Monoclinic InAl5As5Sb from first principles

InAl5As5Sb was derived from InAl5P5Sb (Cm; itself made from AlP by substitution) by replacing P by As.

r2SCAN: meta-GGA DFT (VASP), gave the structure
G0W0@HSE06: many-body GW (VASP), at the r2SCAN geometry
PBEsol: plane-wave DFT (VASP), relaxed for itself

Computing times, on virtual CPUs of a shared Intel Xeon server
Method | k-points | One run
r2SCAN (VASP) | 6×6×3 | not given
r2SCAN (GPAW) | 6×6×3 | 19 min on 8 CPUs
PBEsol (VASP) | 6×6×3 | not given
r2SCAN+D3(BJ) (GPAW) | 6×6×3 | 19 min on 8 CPUs
TASK (GPAW) | 6×6×3 | 12 min on 4 CPUs
DD-r2SCANH (VASP) | 4×4×1 | not given
HSE06 (VASP) | 8×8×4 | not given
G0W0@HSE06 (VASP) | 4×4×1 | not given
evGW0@r2SCAN (VASP) | 4×4×1 | not given
One run is the wall time to compute the 12-atom cell from scratch, at fixed geometry with those k-points, plus any analysis of its bands, orbitals and charges, which differs between methods. HSE06 (VASP) takes its exact exchange from every second k-point along each axis. One run of DD-r2SCANH (VASP) leaves out the run for its permittivity.

The G0W0@HSE06 gap is rough, as its basis and k-mesh aren't fully converged. Spin-orbit coupling is left out of the properties listed below, though the crystal holds Sb.

Band gap (eV): r2SCAN gives 1.37, G0W0@HSE06 gives 1.83, PBEsol gives 0.91
Formation energy (eV/atom): r2SCAN gives −0.505, PBEsol gives −0.321
Volume per atom (Å³): r2SCAN gives 24.78, PBEsol gives 24.75
Harmonic-mean electron mass (m_e): PBEsol gives 0.096

In r2SCAN the gap is indirect; the valence edge is mainly Sb p and As p. The self-consistent evGW0@r2SCAN in the program VASP gives a band gap of 1.78 eV. The tight-binding model GFN1-xTB has no result, as it failed a test of convergence.

At 0 K, the machine-learned potential MACE-MPA-0 finds no imaginary vibration in a supercell of 48 atoms.

data_InAl5As5Sb
_symmetry_space_group_name_H-M 'Cm'
_symmetry_Int_Tables_number 8
_cell_length_a 13.678
_cell_length_b 4.123
_cell_length_c 11.66
_cell_angle_alpha 90
_cell_angle_beta 115.25
_cell_angle_gamma 90
loop_
_atom_site_label
_atom_site_fract_x
_atom_site_fract_y
_atom_site_fract_z
Al1 0.0024 0 0.9981
Al2 0.6681 0 0.3351
Al3 0.0002 0 0.4906
Al4 0.3221 0 0.6693
Al5 0.6721 0 0.8412
As1 0.5107 0 0.1225
As2 0.8324 0 0.2995
As3 0.1651 0 0.4552
As4 0.8321 0 0.7961
As5 0.1617 0 0.951
In1 0.3355 0 0.1652
Sb1 0.4974 0 0.6262